Crystal record: YScF6 (Fm-3m)

This crystal was derived from ScF3 (R32) by replacing 50% of the Sc by Y in an ordered pattern.

Method
VASP relaxed the cell in PBEsol, with PBE PAW potentials (F, Sc_sv, Y_sv), a 520 eV cutoff, Gaussian smearing of 0.02 eV. That geometry also served for the hybrid HSE06 (VASP) and r2SCAN (Quantum ESPRESSO). A copy was also relaxed with the machine-learned potential PET-MAD-S 1.6.

Computing times, on virtual CPUs of a shared server
Method | k-points | One run
PBEsol (VASP) | 6×6×6 | not given
r2SCAN (Quantum ESPRESSO) | 6×6×6 | 13 min on 4 CPUs
HSE06 (VASP) | 4×4×4 | not given
PET-MAD-S 1.6 | n/a | under 1 s on 1 CPU
One run is the wall time to compute the 8-atom cell from scratch, at fixed geometry with those k-points, plus any analysis of its bands, orbitals and charges, which differs between methods.

Properties
Property | Method and value
Band gap (eV) | PBEsol gives 6.81, HSE06 gives 9.41, r2SCAN gives 7.83
Formation energy (eV/atom) | PBEsol gives −4.047, PET-MAD-S 1.6 gives −4.346
Volume per atom (Å³) | PBEsol gives 18.24, PET-MAD-S 1.6 gives 18.38
Mean static permittivity | PBEsol gives 6.9
Bulk modulus (GPa) | PBEsol gives 87, PET-MAD-S 1.6 gives 86
Mean electronic permittivity | PBEsol gives 2.10

In PBEsol the gap is direct in this ordered cell; the valence edge is mainly F p; the conduction edge is mainly Sc d.

Stability
At 0 K, PBEsol finds no imaginary vibration at the zone centre, though PET-MAD-S 1.6 finds it unstable, with imaginary vibration at the zone centre (down to 42i cm⁻¹).

Structure
The crystal is cubic (Fm-3m). Its primitive cell in extended XYZ format, in Å:
8
Lattice="-5.9096 0 0 -2.9548 1.706 -4.8252 0 -3.4119 -4.8252" pbc="T T T"
F -4.38 -2.529 -3.576
F -1.53 -0.883 -1.249
F -5.91 -1.645 -6.074
F -2.955 -0.061 -3.576
F -4.38 -0.883 -1.249
F -1.53 -2.529 -3.576
Y 0 0 0
Sc -2.955 -1.706 -2.413

Y has 6 F at 2.16 Å; Sc has 6 F at 2.02 Å.